Relaxed structures: Ti3HfCN3

One point defect at a time was put into Ti3HfCN3: C vacancy; Ti vacancy (next to 6 N); Ti-on-Hf antisite. The perfect cell has 32 atoms. Its lattice was held, and the atoms relaxed.

A neutral C vacancy in Ti3HfCN3 (P4/mmm), 32-atom cell, relaxed in PBE (VASP):
{"group": "I4/mmm", "cell": {"a": 8.692, "c": 8.792}, "sites": [["C", "2a", 0, 0, 0], ["C", "4c", 0, 0.5, 0], ["Hf", "4d", 0, 0.5, 0.25], ["Hf", "4e", 0, 0, 0.2466], ["N", "8h", 0.2477, 0.2477, 0.5], ["N", "16n", 0, 0.2488, 0.2528], ["Ti", "8f", 0.25, 0.25, 0.25], ["Ti", "8i", 0, 0.2494, 0], ["Ti", "8j", 0, 0.2622, 0.5]]}

A neutral Ti vacancy (next to 6 N) in Ti3HfCN3 (P4/mmm), 32-atom cell, relaxed in PBE (VASP):
{"group": "I4/mmm", "cell": {"a": 8.692, "c": 8.792}, "sites": [["C", "8f", 0.25, 0.25, 0.25], ["Hf", "8h", 0.2443, 0.2443, 0.5], ["N", "4d", 0, 0.5, 0.25], ["N", "4e", 0, 0, 0.2393], ["N", "8i", 0, 0.25, 0], ["N", "8j", 0, 0.2627, 0.5], ["Ti", "2a", 0, 0, 0], ["Ti", "4c", 0, 0.5, 0], ["Ti", "16n", 0, 0.2467, 0.2489]]}

A neutral Ti-on-Hf antisite in Ti3HfCN3 (P4/mmm), 32-atom cell, relaxed in PBE (VASP):
{"group": "I4/mmm", "cell": {"a": 8.692, "c": 8.792}, "sites": [["C", "4d", 0, 0.5, 0.25], ["C", "4e", 0, 0, 0.2455], ["Hf", "2b", 0, 0, 0.5], ["Hf", "4c", 0, 0.5, 0], ["N", "8f", 0.25, 0.25, 0.25], ["N", "8i", 0, 0.2465, 0], ["N", "8j", 0, 0.2498, 0.5], ["Ti", "2a", 0, 0, 0], ["Ti", "8h", 0.2455, 0.2455, 0], ["Ti", "16n", 0, 0.2485, 0.2463]]}
